Trigonal LaGeTeO6 from first principles

The starting structure is a calculated one from the Alexandria database (agm002301692).

Structure relaxed by r2SCAN in the program VASP. Relaxed separately: the machine-learned potential SevenNet-0.

Computing times, on virtual CPUs of a shared Intel Xeon server
Method | k-points | One run
r2SCAN (VASP) | 7×7×7 | not given
r2SCAN (GPAW) | 7×7×7 | 4.2 min on 8 CPUs
r2SCAN-L (VASP) | 7×7×7 | not given
SevenNet-0 | n/a | under 1 s on 1 CPU
One run is the wall time to compute the 9-atom cell from scratch, at fixed geometry with those k-points, plus any analysis of its bands, orbitals and charges, which differs between methods.

A machine-learned potential finds that this structure, once disturbed, distorts and gains at least 43 meV per atom. The density of states is a broadened average over interpolated bands, and can be 20% or more from the value at the Fermi level itself. A review of the runs doubts the density of states, as the average over energy may be far from the value at the Fermi level itself, and can even change the other way.

data_LaGeTeO6
_symmetry_space_group_name_H-M 'P312'
_symmetry_Int_Tables_number 149
_cell_length_a 5.229
_cell_length_b 5.229
_cell_length_c 5.209
_cell_angle_alpha 90
_cell_angle_beta 90
_cell_angle_gamma 120
loop_
_atom_site_label
_atom_site_fract_x
_atom_site_fract_y
_atom_site_fract_z
O1 0.0199 0.637 0.2898
Ge1 0.3333 0.6667 0.5
Te1 0.6667 0.3333 0.5
La1 0 0 0

At 0 K, SevenNet-0 finds it unstable, with imaginary vibration in a supercell of 72 atoms (down to 104i cm⁻¹).

Property | r2SCAN | SevenNet-0
Formation energy (eV/atom) | −2.080 | −1.968
Volume per atom (Å³) | 13.70 | 13.98
Bulk modulus (GPa) | n/a | 123
Density of states at E_F (states/eV per atom) | 0.49 | n/a

It has no band gap in r2SCAN, and the states at the Fermi level are mainly O p and Te s. The hybrid HSE06 in the program VASP has no result, as it failed a test of convergence.